Relaxed structures: Sb4S2SeTe3

Sheets with different numbers of (100) layers were taken from layered Sb4S2SeTe3, stacked as in the bulk. Indices refer to the conventional cell of the ordered crystal (Cm). On the hexagonal axes of the simpler crystal in which Se and Te aren't told apart, (100) is of the type {0001}. Each sheet stands free in vacuum, and its atoms and in-plane lattice relaxed.

Sb4S2SeTe3 (Cm), relaxed in r2SCAN+D3(BJ):
{"group": "Cm", "cell": {"a": 19.858, "b": 4.093, "c": 7.194, "beta": 97.22}, "sites": [["S", "2a", 0.1707, 0.5, 0.9043], ["S", "2a", 0.1717, 0, 0.3736], ["Sb", "2a", 0.098, 0, 0.7234], ["Sb", "2a", 0.1093, 0.5, 0.2013], ["Sb", "2a", 0.3951, 0.5, 0.2948], ["Sb", "2a", 0.4123, 0, 0.807], ["Se", "2a", 0.0096, 0, 0.9913], ["Te", "2a", 0.0043, 0.5, 0.5015], ["Te", "2a", 0.3101, 0, 0.0935], ["Te", "2a", 0.319, 0.5, 0.6093]]}

A sheet of Sb4S2SeTe3 (Cm), 1 layer, relaxed in r2SCAN+D3(BJ):
10
Lattice="7.1769 0 0 0 4.0721 0 0 0 20.2355" pbc="T T F"
Te 1.16 2.036 6.476
Te 4.827 0 6.737
Sb 2.367 0 8.172
Sb 5.999 2.036 8.614
Te 3.585 2.036 10.337
Se 7.081 0 10.471
Sb 4.96 0 12.249
Sb 1.176 2.036 12.493
S 2.245 0 13.698
S 6.074 2.036 13.664

A sheet of Sb4S2SeTe3 (Cm), 1 layer, relaxed in rVV10:
10
Lattice="7.2149 0 0 0 4.1749 0 0 0 20.2355" pbc="T T F"
Te 1.195 2.087 6.455
Te 4.883 0 6.666
Sb 2.386 0 8.227
Sb 6.08 2.087 8.53
Se 7.187 0 10.436
Te 3.6 2.087 10.353
Sb 4.837 0 12.38
Sb 1.12 2.087 12.438
S 2.357 0 13.679
S 6.036 2.087 13.749

A sheet of Sb4S2SeTe3 (Cm), 2 layers, relaxed in r2SCAN+D3(BJ):
20
Lattice="7.1655 0 0 0 4.081 0 0 0 29.989" pbc="T T F"
Te 1.172 2.04 6.387
Te 4.83 0 6.633
Sb 2.373 0 8.094
Sb 6.013 2.04 8.493
Te 3.588 2.04 10.232
Se 7.095 0 10.353
Sb 4.925 0 12.147
Sb 1.177 2.04 12.338
S 2.298 0 13.541
S 6.054 2.04 13.549
Te 7.086 0 16.396
Te 3.599 2.04 16.59
Sb 1.159 2.04 18.083
Sb 4.779 0 18.465
Te 2.351 0 20.213
Se 5.849 2.04 20.32
Sb 3.721 2.04 22.121
Sb 7.115 0 22.338
S 4.828 0 23.523
S 1.019 2.04 23.543

A sheet of Sb4S2SeTe3 (Cm), 2 layers, relaxed in rVV10:
20
Lattice="7.2487 0 0 0 4.1855 0 0 0 29.989" pbc="T T F"
Te 1.196 2.093 6.407
Te 4.888 0 6.603
Sb 2.38 0 8.19
Sb 6.1 2.093 8.437
Te 3.617 2.093 10.286
Se 7.236 0 10.359
Sb 4.837 0 12.307
Sb 1.127 2.093 12.325
S 2.386 0 13.61
S 6.054 2.093 13.669
Te 7.212 0 16.305
Te 3.672 2.093 16.481
Sb 1.184 2.093 18.053
Sb 4.875 0 18.363
Te 2.395 0 20.185
Se 5.976 2.093 20.255
Sb 3.68 2.093 22.184
Sb 7.176 0 22.279
S 1.126 2.093 23.501
S 4.858 0 23.559

A sheet of Sb4S2SeTe3 (Cm), 3 layers, relaxed in r2SCAN+D3(BJ):
30
Lattice="7.179 0 0 0 4.0833 0 0 0 39.7425" pbc="T T F"
Te 1.153 2.042 6.315
Te 4.821 0 6.557
Sb 2.361 0 8.013
Sb 6.007 2.042 8.408
Te 3.581 2.042 10.154
Se 7.092 0 10.272
Sb 4.928 0 12.051
Sb 1.167 2.042 12.251
S 2.281 0 13.455
S 6.058 2.042 13.461
Te 7.115 0 16.31
Te 3.613 2.042 16.488
Sb 1.172 2.042 18.003
Sb 4.81 0 18.341
Te 2.376 0 20.119
Se 5.888 2.042 20.213
Sb 3.726 2.042 22.015
Sb 7.149 0 22.191
S 4.85 0 23.413
S 1.077 2.042 23.405
Te 5.89 2.042 26.233
Te 2.398 0 26.416
Sb 7.14 0 27.908
Sb 3.574 2.042 28.293
Te 1.149 2.042 30.049
Se 4.648 0 30.151
Sb 2.534 0 31.943
Sb 5.924 2.042 32.177
S 6.98 0 33.384
S 3.636 2.042 33.35

A sheet of Sb4S2SeTe3 (Cm), 3 layers, relaxed in rVV10:
30
Lattice="7.2795 0 0 0 4.1926 0 0 0 39.7425" pbc="T T F"
Te 1.187 2.096 6.421
Te 4.896 0 6.616
Sb 2.382 0 8.185
Sb 6.117 2.096 8.431
Te 3.627 2.096 10.289
Se 7.253 0 10.362
Sb 4.867 0 12.278
Sb 1.13 2.096 12.303
S 2.387 0 13.58
S 6.079 2.096 13.652
Te 7.24 0 16.261
Te 3.658 2.096 16.416
Sb 1.161 2.096 18.028
Sb 4.887 0 18.245
Te 2.406 0 20.133
Se 6.017 2.096 20.191
Sb 7.198 0 22.138
Sb 3.65 2.096 22.122
S 1.154 2.096 23.426
S 4.859 0 23.492
Te 6.014 2.096 26.073
Te 2.468 0 26.231
Sb 7.265 0 27.783
Sb 3.659 2.096 28.129
Se 4.757 0 30.022
Te 1.185 2.096 29.955
Sb 2.521 0 31.912
Sb 6.001 2.096 32.075
S 7.154 0 33.286
S 3.675 2.096 33.307
